Computed properties of Zr4Si3GeS4 (I-42m)

Zr4Si3GeS4 was derived from ZrSiS (P4/nmm) by replacing 25% of the Si by Ge in an ordered pattern.

Structure relaxed by r2SCAN in our DFT code. Relaxed separately: PBEsol (our DFT code) and the machine-learned potential PET-OMAD-S.

Computing times, on virtual CPUs of a shared Intel Xeon server
Method | k-points | One run
r2SCAN (our DFT code) | 7×7×7 | 3.2 min on 2 CPUs
PBEsol (our DFT code) | 7×7×7 | 4.2 min on 1 CPU
HSE06 (VASP) | 6×6×6 | not given
PET-OMAD-S | n/a | 1.3 s on 1 CPU
One run is the wall time to compute the 12-atom cell from scratch, at fixed geometry with those k-points, plus any analysis of its bands, orbitals and charges, which differs between methods. HSE06 (VASP) takes its exact exchange from every second k-point along each axis.

The formation energy's elemental references include the S8 molecule.

data_Zr4Si3GeS4
_symmetry_space_group_name_H-M 'I-42m'
_symmetry_Int_Tables_number 121
_cell_length_a 5.054
_cell_length_b 5.054
_cell_length_c 16.218
_cell_angle_alpha 90
_cell_angle_beta 90
_cell_angle_gamma 90
loop_
_atom_site_label
_atom_site_fract_x
_atom_site_fract_y
_atom_site_fract_z
Ge1 0 0 0
Si1 0 0 0.5
Si2 0 0.5 0
S1 0.2492 0.2492 0.1889
Zr1 0.2482 0.2482 0.3648

At 0 K, PBEsol finds no imaginary vibration at the zone centre.

Property | r2SCAN | PBEsol | PET-OMAD-S
Formation energy (eV/atom) | −1.361 | −1.332 | −1.332
Volume per atom (Å³) | 17.26 | 16.72 | 16.73
Bulk modulus (GPa) | 133 | 140 | 126
Shear modulus (GPa) | 92 | 94 | 78
Debye temperature from elasticity (K) | 536 | 538 | 491

It has no band gap in r2SCAN.